Relaxed structures: I

One point defect at a time was put into pure I: I vacancy (site 2 of 2); I interstitial. The perfect cell has 32 atoms. Its lattice was held, and the atoms relaxed.

I (Cmcm), relaxed in r2SCAN+D3(BJ):
{"group": "Cmcm", "cell": {"a": 7.234, "b": 5.077, "c": 9.311}, "sites": [["I", "4a", 0, 0, 0], ["I", "4c", 0, 0.3485, 0.25]]}

I (Cmcm), relaxed in rVV10 (doubtful: it relaxed to a cell whose proportions differ from the given one's by over 8%):
{"group": "Cmcm", "cell": {"a": 7.246, "b": 4.789, "c": 9.586}, "sites": [["I", "4a", 0, 0, 0], ["I", "4c", 0, 0.3709, 0.75]]}

A neutral I vacancy (site 2 of 2) in I (Cmcm), 32-atom cell, relaxed in r2SCAN+D3(BJ):
{"group": "Fmm2", "cell": {"a": 14.468, "b": 18.622, "c": 20.307}, "sites": [["I", "4a", 0, 0, 0.2107], ["I", "4a", 0, 0, 0.4512], ["I", "4a", 0, 0, 0.9655], ["I", "8b", 0.25, 0.25, 0.1619], ["I", "8b", 0.25, 0.25, 0.4124], ["I", "8c", 0, 0.0756, 0.6241], ["I", "8c", 0, 0.1244, 0.8767], ["I", "8c", 0, 0.127, 0.3678], ["I", "8c", 0, 0.1326, 0.1292], ["I", "8c", 0, 0.2373, 0.5554], ["I", "8c", 0, 0.2433, 0.784], ["I", "8d", 0.2375, 0, 0.0852], ["I", "8d", 0.2475, 0, 0.8351], ["I", "16e", 0.2472, 0.1252, 0.9992], ["I", "16e", 0.2484, 0.1252, 0.7485]]}

A neutral I vacancy (site 2 of 2) in I (Cmcm), 32-atom cell, relaxed in rVV10 (doubtful: it relaxed to a cell whose proportions differ from the given one's by over 8%):
{"group": "Fmm2", "cell": {"a": 14.492, "b": 19.173, "c": 19.156}, "sites": [["I", "4a", 0, 0, 0.028], ["I", "4a", 0, 0, 0.5444], ["I", "4a", 0, 0, 0.7881], ["I", "8b", 0.25, 0.25, 0.0934], ["I", "8b", 0.25, 0.25, 0.3437], ["I", "8c", 0, 0.076, 0.369], ["I", "8c", 0, 0.1245, 0.1222], ["I", "8c", 0, 0.1267, 0.6325], ["I", "8c", 0, 0.1338, 0.8733], ["I", "8c", 0, 0.2333, 0.4484], ["I", "8c", 0, 0.2425, 0.2216], ["I", "8d", 0.2388, 0, 0.9094], ["I", "8d", 0.2445, 0, 0.1594], ["I", "16e", 0.2472, 0.125, 0.2518], ["I", "16e", 0.2486, 0.125, 0.0012]]}

A neutral I interstitial in I (Cmcm), 32-atom cell, relaxed in r2SCAN+D3(BJ):
33
Lattice="6.23 9.311 -3.6769 6.23 -9.311 -3.6769 1.0695 0 -12.4209" pbc="T T T"
I 10.572 2.414 -17.244
I 11.583 0.094 -15.743
I 8.047 7.06 -14.677
I 8.145 -2.229 -14.623
I 4.507 2.667 -13.98
I 8.899 2.422 -13.214
I 8.198 -6.428 -12.821
I 5.755 -0.103 -12.34
I 5.384 4.778 -12.287
I 5.305 -4.611 -11.858
I 9.912 0.109 -11.686
I 9.814 -4.344 -11.567
I 9.772 4.652 -11.591
I 3.89 1.345 -10.597
I 6.328 7.09 -10.571
I 6.487 -2.613 -10.23
I 10.958 -2.124 -10.146
I 7.233 2.467 -9.192
I 7.061 -6.908 -9.065
I 4.012 -0.449 -8.169
I 8.056 0.083 -7.719
I 7.991 -4.541 -7.607
I 8.052 4.791 -7.608
I 12.235 0.108 -7.433
I 4.409 -2.41 -6.192
I 8.91 -2.215 -6.143
I 5.255 2.387 -5.333
I 5.188 -6.86 -5.222
I 1.826 0.1 -3.892
I 6.164 0.118 -3.765
I 6.135 4.747 -3.799
I 6.134 -4.55 -3.715
I 2.724 -2.234 -2.377

A neutral I interstitial in I (Cmcm), 32-atom cell, relaxed in rVV10 (doubtful: it relaxed to a cell whose proportions differ from the given one's by over 8%):
33
Lattice="6.2404 9.5865 -3.683 6.2404 -9.5865 -3.683 1.3722 0 -11.9316" pbc="T T T"
I 10.799 2.442 -16.91
I 7.594 -4.685 -15.562
I 11.842 0.072 -15.39
I 8.331 7.192 -14.151
I 8.509 -2.24 -14.138
I 4.791 2.755 -13.592
I 9.079 2.52 -13.054
I 8.357 -6.757 -12.429
I 6.084 0.001 -12.038
I 5.651 4.936 -11.856
I 5.511 -4.756 -11.565
I 10.075 0.141 -11.505
I 9.958 4.799 -11.381
I 9.965 -4.482 -11.342
I 4.116 1.403 -10.278
I 6.595 7.301 -10.16
I 6.653 -2.599 -9.99
I 11.078 -2.178 -9.942
I 7.429 2.598 -9.124
I 7.032 -7.133 -8.889
I 4.142 -0.489 -7.849
I 8.135 0.095 -7.688
I 8.015 -4.675 -7.514
I 8.172 4.972 -7.456
I 12.227 0.04 -7.392
I 8.955 -2.277 -6.076
I 4.593 -2.541 -5.905
I 5.207 2.455 -5.426
I 5.263 -7.082 -5.135
I 6.171 0.148 -3.837
I 6.1 4.857 -3.829
I 1.892 0.1 -3.743
I 2.819 -2.273 -2.196
